Orthorhombic CuNi5In2 from first principles

CuNi5In2 was modelled from Cu3Sn (P63/mmc) by replacing Sn by In, then replacing 83.3% of the Cu by Ni in an ordered pattern.

VASP relaxed the cell in r2SCAN, with PBE PAW potentials (Ni, Cu, In_d), a 500 eV cutoff, Gaussian smearing of 0.1 eV. A copy was also relaxed with the machine-learned potential SevenNet-l3i5.

Computing times, on virtual CPUs of a shared Intel Xeon server
Method | k-points | One run
r2SCAN (VASP) | 7×7×8 | 2.6 min on 12 CPUs
SevenNet-l3i5 | n/a | under 1 s on 1 CPU
One run is the wall time to compute the 8-atom cell from scratch, at fixed geometry with those k-points, plus any analysis of its bands, orbitals and charges, which differs between methods.

The properties listed below are for a state with no moment on Ni. Optical values are for the mean permittivity over polarisations, from direct transitions, broadened by 0.1 eV or more, and lack excitons, local fields and phonons. They have a k-mesh of their own (10×10×12), which can leave them a few per cent off. Free electrons have Gaussian fillings of 0.2 eV here, and an assumed damping of 0.1 eV. In tests on known metals, the reflectance of orange or red light was typically 5 points off, but up to 30 in coloured ones such as copper and gold. In tests on known crystals, the index and extinction at 193 nm were typically 0.1 off, and at times 0.6. The density of states is a broadened average over interpolated bands, and can be 20% or more from the value at the Fermi level itself.

Property | Method and value
Formation energy (eV/atom) | r2SCAN gives −0.067, SevenNet-l3i5 gives −0.085
Volume per atom (Å³) | r2SCAN gives 12.81, SevenNet-l3i5 gives 13.19
Reflectance at 589 nm (%) | r2SCAN gives 60.1
Refractive index at 589 nm | r2SCAN gives 2.30
Extinction coefficient at 193 nm | r2SCAN gives 1.90
Bulk modulus (GPa) | SevenNet-l3i5 gives 140
Density of states within 0.4 eV of E_F (states/eV per atom) | r2SCAN gives 0.91

It has no band gap in r2SCAN, and the states at the Fermi level are mainly Ni d.

At 0 K, SevenNet-l3i5 finds no imaginary vibration in a supercell of 64 atoms. Its r2SCAN energy of mixing from Cu3In and Ni3In in the P63/mmc structure is −10 meV/atom.

The crystal is orthorhombic (Amm2). Its primitive cell in extended XYZ format, in Å:
8
Lattice="5.275 -0.0473 0 -2.6784 4.6392 0 0 0 4.2095" pbc="T T T"
Ni 2.576 3.136 1.052
Ni 0.006 1.464 3.157
Ni -1.408 3.912 3.157
Ni 4.004 0.663 1.052
Ni 1.381 3.89 3.157
Cu 1.217 0.702 1.052
In -0.052 3.063 1.052
In 2.661 1.536 3.157